Trigonal MoMnGaC from first principles

The starting structure is a calculated one from the Open Quantum Materials Database.

Method
Our DFT code relaxed the cell in r2SCAN, with our DFT code's soft PAW datasets, plane waves to 500 eV, Gaussian smearing of 0.1 eV. A copy was also relaxed with the hybrid HSE06 (our DFT code) and PBEsol (our DFT code).

Computing times, on virtual CPUs of a shared AMD EPYC server
Method | k-points | One run
r2SCAN (our DFT code) | 16×16×3 | 76 s on 1 CPU
PBEsol (our DFT code) | 16×16×3 | 73 s on 1 CPU
r2SCAN+SOC (VASP) | 16×16×3 | not given
r2SCAN (our DFT code, second run) | 16×16×3 | 57 s on 1 CPU
rMGGAC (VASP) | 16×16×3 | not given
HSE06 (our DFT code) | 13×13×3 | 43 s on 12 CPUs
HISS (our DFT code) | 13×13×3 | 2.1 min on 12 CPUs
PBEsol+DMFT (w2dynamics) | 16×16×4 | not given
One run is the wall time to compute the 8-atom cell from scratch, at fixed geometry with those k-points, plus any analysis of its bands, orbitals and charges, which differs between methods. DMFT's k-points and times are for primitive cells, which can have fewer atoms, and one run covers its bands and all the iterations of its loop.

r2SCAN tends to overstate a metal's moments. The formation energy's elemental references include diamond-cubic C and antiferromagnetic fcc Mn. HSE06 tends to make a metal's bands too wide and its moments too large, so a GGA is often nearer to measurement. Bulk MoMnGaC was computed with parallel spins. At its relaxed geometry under PBEsol, the lower of two antiparallel starts ends within 15 meV per magnetic atom, so the true order is left open. That test may not hold for r2SCAN, which finds much larger moments.

Structure
{"space_group": "P-3m1 (No. 164)", "abc_angstrom": [2.973, 2.973, 12.811], "angles": [90, 90, 120], "sites": [["C", "1a", 0, 0, 0], ["C", "1b", 0, 0, 0.5], ["Mn", "2d", 0.3333, 0.6667, 0.4205], ["Ga", "2d", 0.6667, 0.3333, 0.2614], ["Mo", "2d", 0.3333, 0.6667, 0.0957]]}

Properties
Property | r2SCAN | HSE06 | PBEsol
Formation energy (eV/atom) | −0.183 | n/a | −0.200
Spin moment per atom (μB) | 0.60 | 0.78 | 0.54
Volume per atom (Å³) | 12.26 | n/a | 11.92
Bulk modulus (GPa) | 171 | n/a | 189

It has no band gap in r2SCAN, and the states at the Fermi level are mainly Mo d and Mn d. It has none in HSE06 or HISS either. Dynamical mean-field theory (PBEsol+DMFT in w2dynamics; U = 6 eV and J = 0.76 eV on Mn d; U = 3.2 eV and J = 0.53 eV on Mo d) describes the paramagnet at 600 K. Such results depend on U and J. The paramagnet is a bad metal, in which d electrons of Mn scatter too strongly to form quasiparticles, so it has no mass enhancement. It has unscreened d moments of up to 1.9 μB.

Stability
At 0 K, PBEsol finds no imaginary vibration at the zone centre.